Relaxed structures: Ni3Pb2S2

In Ni3Pb2S2, a fraction x of the Pb atoms was replaced by Sn. Every composition used one cell of 7 atoms with 2 of these sites, and the atoms and the lattice relaxed.

Ni3Pb2S2 (R-3m), relaxed in AM05 (VASP):
{"group": "R-3m", "cell": {"a": 5.547, "c": 13.571}, "sites": [["Ni", "9d", 0, 0.5, 0.5], ["Pb", "3a", 0, 0, 0], ["Pb", "3b", 0, 0, 0.5], ["S", "6c", 0, 0, 0.2736]]}

Ni3Pb2S2 (R-3m), relaxed in RPBE (SIESTA):
{"group": "R-3m", "cell": {"a": 5.758, "c": 14.174}, "sites": [["Ni", "9d", 0, 0.5, 0.5], ["Pb", "3a", 0, 0, 0], ["Pb", "3b", 0, 0, 0.5], ["S", "6c", 0, 0, 0.2701]]}

Ni3SnPbS2 (R-3m), relaxed in PBE (our DFT code):
{"group": "R-3m", "cell": {"a": 5.527, "c": 14.008}, "sites": [["Ni", "9d", 0, 0.5, 0.5], ["Pb", "3a", 0, 0, 0], ["S", "6c", 0, 0, 0.2742], ["Sn", "3b", 0, 0, 0.5]]}

Ni3SnPbS2 (R-3m), relaxed in AM05 (VASP):
{"group": "R-3m", "cell": {"a": 5.404, "c": 13.687}, "sites": [["Ni", "9d", 0, 0.5, 0.5], ["Pb", "3a", 0, 0, 0], ["S", "6c", 0, 0, 0.2771], ["Sn", "3b", 0, 0, 0.5]]}

Ni3SnPbS2 (R-3m), relaxed in r2SCAN (our DFT code):
{"group": "R-3m", "cell": {"a": 5.479, "c": 13.75}, "sites": [["Ni", "9d", 0, 0.5, 0.5], ["Pb", "3a", 0, 0, 0], ["S", "6c", 0, 0, 0.2757], ["Sn", "3b", 0, 0, 0.5]]}

Ni3SnPbS2 (R-3m), relaxed in RPBE (SIESTA):
{"group": "R-3m", "cell": {"a": 5.584, "c": 14.478}, "sites": [["Ni", "9d", 0, 0.5, 0.5], ["Pb", "3a", 0, 0, 0], ["S", "6c", 0, 0, 0.2729], ["Sn", "3b", 0, 0, 0.5]]}

Ni3Sn2S2 (R-3m), relaxed in AM05 (VASP):
{"group": "R-3m", "cell": {"a": 5.409, "c": 13.058}, "sites": [["Ni", "9d", 0, 0.5, 0.5], ["S", "6c", 0, 0, 0.2811], ["Sn", "3a", 0, 0, 0], ["Sn", "3b", 0, 0, 0.5]]}

Ni3Sn2S2 (R-3m), relaxed in RPBE (SIESTA):
{"group": "R-3m", "cell": {"a": 5.626, "c": 13.469}, "sites": [["Ni", "9d", 0, 0.5, 0.5], ["S", "6c", 0, 0, 0.2787], ["Sn", "3a", 0, 0, 0], ["Sn", "3b", 0, 0, 0.5]]}
